Relaxed structures: Fe5Pt4Pd

Films of Fe5Pt4Pd were cut with (110) or (101) faces. Each has the bulk's composition, and bare surfaces. Indices refer to the conventional cell of the ordered crystal (P4/mmm). On the tetragonal axes of the simpler crystal in which Pd and Pt aren't told apart, (110) is of the type {110} and (101) is of the type {501}. The in-plane lattice was held at the bulk's, and all atoms relaxed.

Fe5Pt4Pd (P4/mmm), spin-polarized, relaxed in r2SCAN:
{"group": "P4/mmm", "cell": {"a": 2.731, "c": 18.594}, "sites": [["Fe", "1a", 0, 0, 0], ["Fe", "2g", 0, 0, 0.2003], ["Fe", "2g", 0, 0, 0.4], ["Pd", "1d", 0.5, 0.5, 0.5], ["Pt", "2h", 0.5, 0.5, 0.1001], ["Pt", "2h", 0.5, 0.5, 0.3006]]}

The (110) surface of Fe5Pt4Pd (P4/mmm), 7.6 Å film, spin-polarized, relaxed in r2SCAN:
40
Lattice="18.5938 0 0 0 3.8626 0 0 0 18.6985" pbc="T T F"
Fe 3.732 1.931 6.36
Fe 14.861 1.931 6.36
Pt 1.862 0 6.486
Pt 5.534 0 6.502
Pd 9.297 0 6.472
Pt 13.06 0 6.502
Pt 16.732 0 6.486
Fe 0 1.931 6.498
Fe 7.309 1.931 6.542
Fe 11.284 1.931 6.542
Fe 0 0 8.361
Fe 3.696 0 8.363
Fe 7.435 0 8.367
Fe 11.158 0 8.367
Fe 14.898 0 8.363
Pt 1.879 1.931 8.376
Pt 5.537 1.931 8.395
Pd 9.297 1.931 8.358
Pt 13.057 1.931 8.395
Pt 16.714 1.931 8.376
Pt 1.879 0 10.323
Pt 5.537 0 10.303
Pd 9.297 0 10.341
Pt 13.057 0 10.303
Pt 16.714 0 10.323
Fe 0 1.931 10.338
Fe 3.696 1.931 10.336
Fe 7.435 1.931 10.332
Fe 11.158 1.931 10.332
Fe 14.898 1.931 10.336
Fe 0 0 12.201
Fe 7.309 0 12.157
Fe 11.284 0 12.157
Pt 1.862 1.931 12.213
Pt 5.534 1.931 12.196
Pd 9.297 1.931 12.227
Pt 13.06 1.931 12.196
Pt 16.732 1.931 12.213
Fe 3.732 0 12.339
Fe 14.861 0 12.339

The (101) surface of Fe5Pt4Pd (P4/mmm), 10.6 Å film, spin-polarized, relaxed in r2SCAN:
40
Lattice="18.7933 0 0 0 2.7313 0 0 0 23.1045" pbc="T T F"
Fe 10.898 0 6.469
Pt 1.991 1.366 6.77
Pt 4.98 1.366 6.784
Fe 14.778 0 7.158
Pd 8.813 1.366 7.254
Fe 18.7 0 7.706
Pt 12.661 1.366 7.738
Fe 6.684 0 8.145
Pt 16.573 1.366 8.399
Fe 3.551 0 8.461
Fe 10.449 0 8.831
Pt 1.446 1.366 9.393
Fe 14.295 0 9.513
Pt 5.347 1.366 9.958
Pd 8.26 1.366 9.962
Fe 18.072 0 10.277
Pt 12.125 1.366 10.443
Fe 3.151 0 10.973
Pt 15.927 1.366 11.109
Fe 10.041 0 11.408
Fe 6.821 0 11.696
Pt 0.935 1.366 11.996
Fe 13.711 0 12.132
Pt 4.738 1.366 12.662
Fe 17.583 0 12.828
Pd 8.602 1.366 13.142
Pt 11.515 1.366 13.146
Fe 2.567 0 13.592
Pt 15.416 1.366 13.711
Fe 6.413 0 14.273
Fe 13.311 0 14.643
Pt 0.289 1.366 14.705
Fe 10.179 0 14.959
Fe 16.955 0 15.399
Pt 4.201 1.366 15.367
Fe 2.084 0 15.946
Pd 8.05 1.366 15.851
Pt 11.882 1.366 16.321
Pt 14.871 1.366 16.335
Fe 5.964 0 16.635

The (101) surface of Fe5Pt4Pd (P4/mmm), 10.6 Å film, spin-polarized, relaxed in PBEsol:
40
Lattice="18.7376 0 0 0 2.6863 0 0 0 23.1045" pbc="T T F"
Fe 10.785 0 6.504
Pt 4.874 1.343 6.763
Pt 2.017 1.343 6.881
Fe 14.693 0 7.193
Pd 8.709 1.343 7.275
Pt 12.567 1.343 7.744
Fe 18.656 0 7.805
Fe 6.556 0 8.144
Pt 16.505 1.343 8.435
Fe 3.598 0 8.544
Fe 10.349 0 8.853
Fe 14.228 0 9.518
Pt 1.478 1.343 9.458
Pd 8.173 1.343 9.925
Pt 5.33 1.343 10.043
Fe 18.027 0 10.263
Pt 12.051 1.343 10.409
Fe 3.164 0 11.037
Pt 15.884 1.343 11.095
Fe 9.945 0 11.349
Fe 6.867 0 11.756
Pt 0.928 1.343 12.009
Fe 13.648 0 12.068
Pt 4.761 1.343 12.696
Fe 17.523 0 12.841
Pt 11.482 1.343 13.062
Pd 8.639 1.343 13.18
Fe 2.585 0 13.587
Pt 15.335 1.343 13.647
Fe 6.464 0 14.252
Fe 13.214 0 14.56
Pt 0.307 1.343 14.67
Fe 10.256 0 14.96
Fe 16.894 0 15.299
Pt 4.245 1.343 15.36
Pd 8.103 1.343 15.829
Fe 2.119 0 15.911
Pt 14.796 1.343 16.223
Pt 11.938 1.343 16.342
Fe 6.028 0 16.601
